Computed properties of Sc4S2TeSeCl4 (Cm)

Sc4S2TeSeCl4 was modelled from Bi2STeCl2 (P3m1) by replacing 50% of the Te by Se in an ordered pattern, then replacing Bi by Sc.

Structure relaxed by HSE06+D3 in the program VASP. Relaxed separately: r2SCAN+D3(BJ) (VASP).

Computing times, on virtual CPUs of a shared Intel Xeon server
Method | k-points | One run
HSE06+D3 (VASP) | 4×2×4 | 30 min on 16 CPUs
r2SCAN+D3(BJ) (VASP) | 7×4×7 | 4.5 min on 6 CPUs
M06-SX (VASP) | 4×2×4 | 18 min on 16 CPUs
One run is the wall time to compute the 12-atom cell from scratch, at fixed geometry with those k-points, plus any analysis of its bands, orbitals and charges, which differs between methods. Semilocal runs correct the energies, forces and stresses of HSE06+D3 (VASP) for a coarse k-mesh, and a single run's time leaves them out.

Spin-orbit coupling is left out of the properties listed below, though the crystal holds Te. The formation energy's elemental references include the S8 molecule. HSE06+D3 (VASP): In tests on layered crystals, this functional mostly had a layer's own lattice within 1%, but put the layers 2 to 3% too far apart. The HSE06+D3 k-mesh is coarse, which can put its gap about 0.1 eV off.

data_Sc4S2TeSeCl4
_symmetry_space_group_name_H-M 'Cm'
_symmetry_Int_Tables_number 8
_cell_length_a 25.735
_cell_length_b 3.779
_cell_length_c 6.538
_cell_angle_alpha 90
_cell_angle_beta 104.66
_cell_angle_gamma 90
loop_
_atom_site_label
_atom_site_fract_x
_atom_site_fract_y
_atom_site_fract_z
S1 0.0507 0 0.7175
S2 0.5506 0 0.2168
Cl1 0.6785 0 0.0096
Cl2 0.1797 0 0.5153
Cl3 0.9403 0 0.2754
Cl4 0.4405 0 0.7729
Se1 0.2968 0 0.2968
Te1 0.8089 0 0.8085
Sc1 0.0023 0 0.0023
Sc2 0.5025 0 0.5027
Sc3 0.2395 0 0.9101
Sc4 0.7402 0 0.4027

At 0 K, the machine-learned potential PET-OMat-S+D3(BJ) finds no imaginary vibration in a supercell of 48 atoms.

Band gap (eV): HSE06+D3 gives 1.73, r2SCAN+D3(BJ) gives 1.13
Formation energy (eV/atom): r2SCAN+D3(BJ) gives −2.136
Volume per atom (Å³): HSE06+D3 gives 25.63, r2SCAN+D3(BJ) gives 24.86

In HSE06+D3 the gap is indirect; the valence edge is mainly Te p and Sc d; the conduction edge is mainly Sc d. GLLB-SC in the program GPAW has no result, as it didn't converge within the allowed steps.